MgCdCo2O4 (P3m1)

This crystal was built from MgCdZn2O4 (P3m1; itself made from ZnO by substitution) by replacing Zn by Co.

Method
Structure relaxed by PBE in the program VASP. Relaxed separately: the machine-learned potential PET-OMat-S.

Computing times, on virtual CPUs of a shared server
Method | k-points | One run
PBE (VASP) | 10×10×2 | 6.9 min on 16 CPUs
PET-OMat-S | n/a | under 1 s on 1 CPU
One run is the wall time to compute the 16-atom cell from scratch, at fixed geometry with those k-points, plus any analysis of its bands, orbitals and charges, which differs between methods.

PBE often misses the gap of magnetic compounds like this one. Bulk MgCdCo2O4 was computed with parallel spins. At its relaxed geometry under PBE, the lower of two antiparallel starts ends about 30 meV per magnetic atom lower, so the moment, gap and stability given are not the ground state's.

Structure
data_MgCdCo2O4
_symmetry_space_group_name_H-M 'P3m1'
_symmetry_Int_Tables_number 156
_cell_length_a 3.326
_cell_length_b 3.326
_cell_length_c 21.806
_cell_angle_alpha 90
_cell_angle_beta 90
_cell_angle_gamma 120
loop_
_atom_site_label
_atom_site_fract_x
_atom_site_fract_y
_atom_site_fract_z
O1 0.3333 0.6667 0.2281
O2 0 0 0.1098
O3 0.3333 0.6667 0.4627
O4 0 0 0.3463
O5 0.3333 0.6667 0.6921
O6 0 0 0.5789
O7 0.3333 0.6667 0.993
O8 0 0 0.8416
Mg1 0.3333 0.6667 0.1364
Mg2 0 0 0.0183
Co1 0.3333 0.6667 0.3725
Co2 0 0 0.2565
Co3 0.3333 0.6667 0.6047
Co4 0 0 0.489
Cd1 0.3333 0.6667 0.8892
Cd2 0 0 0.7416

Stability
At 0 K, PET-OMat-S finds no imaginary vibration in a supercell of 64 atoms.

Properties
Property | PBE | PET-OMat-S
Formation energy (eV/atom) | −1.211 | n/a
Spin moment per atom (μB) | 0.75 | n/a
Volume per atom (Å³) | 13.06 | 13.42
Bulk modulus (GPa) | n/a | 108

It has no band gap in PBE, and the states at the Fermi level are mainly Co d. Local-orbital PBEsol in the program CP2K has no result, as it didn't converge within the allowed steps.